Relaxed structures: ZnTe

Hydrostatic pressure was applied to ZnTe. The atoms and the lattice relaxed at each pressure.

ZnTe (P63mc), at 0.5 GPa, relaxed in r2SCAN (VASP):
{"group": "P6_3mc", "cell": {"a": 4.299, "c": 7.073}, "sites": [["Te", "2b", "1/3", "2/3", 0.3793], ["Zn", "2b", "1/3", "2/3", 0.0057]]}

ZnTe (P63mc), at 0.5 GPa, relaxed in PBEsol (Quantum ESPRESSO):
{"group": "P6_3mc", "cell": {"a": 4.265, "c": 7.025}, "sites": [["Te", "2b", "1/3", "2/3", 0.3792], ["Zn", "2b", "1/3", "2/3", 0.0058]]}

ZnTe (P63mc), at 0.5 GPa, relaxed in LDA (GPAW):
{"group": "P6_3mc", "cell": {"a": 4.201, "c": 6.924}, "sites": [["Te", "2b", "1/3", "2/3", 0.3791], ["Zn", "2b", "1/3", "2/3", 0.0059]]}

ZnTe (P63mc), at 1 GPa, relaxed in r2SCAN (VASP):
{"group": "P6_3mc", "cell": {"a": 4.285, "c": 7.052}, "sites": [["Te", "2b", "1/3", "2/3", 0.3793], ["Zn", "2b", "1/3", "2/3", 0.0057]]}

ZnTe (P63mc), at 1 GPa, relaxed in PBEsol (Quantum ESPRESSO):
{"group": "P6_3mc", "cell": {"a": 4.252, "c": 7.005}, "sites": [["Te", "2b", "1/3", "2/3", 0.3792], ["Zn", "2b", "1/3", "2/3", 0.0058]]}

ZnTe (P63mc), at 1 GPa, relaxed in LDA (GPAW):
{"group": "P6_3mc", "cell": {"a": 4.19, "c": 6.907}, "sites": [["Te", "2b", "1/3", "2/3", 0.3791], ["Zn", "2b", "1/3", "2/3", 0.0059]]}

ZnTe (P63mc), at 2 GPa, relaxed in r2SCAN (VASP):
{"group": "P6_3mc", "cell": {"a": 4.257, "c": 7.017}, "sites": [["Te", "2b", "1/3", "2/3", 0.379], ["Zn", "2b", "1/3", "2/3", 0.006]]}

ZnTe (P63mc), at 2 GPa, relaxed in LDA (GPAW):
{"group": "P6_3mc", "cell": {"a": 4.167, "c": 6.873}, "sites": [["Te", "2b", "1/3", "2/3", 0.379], ["Zn", "2b", "1/3", "2/3", 0.006]]}
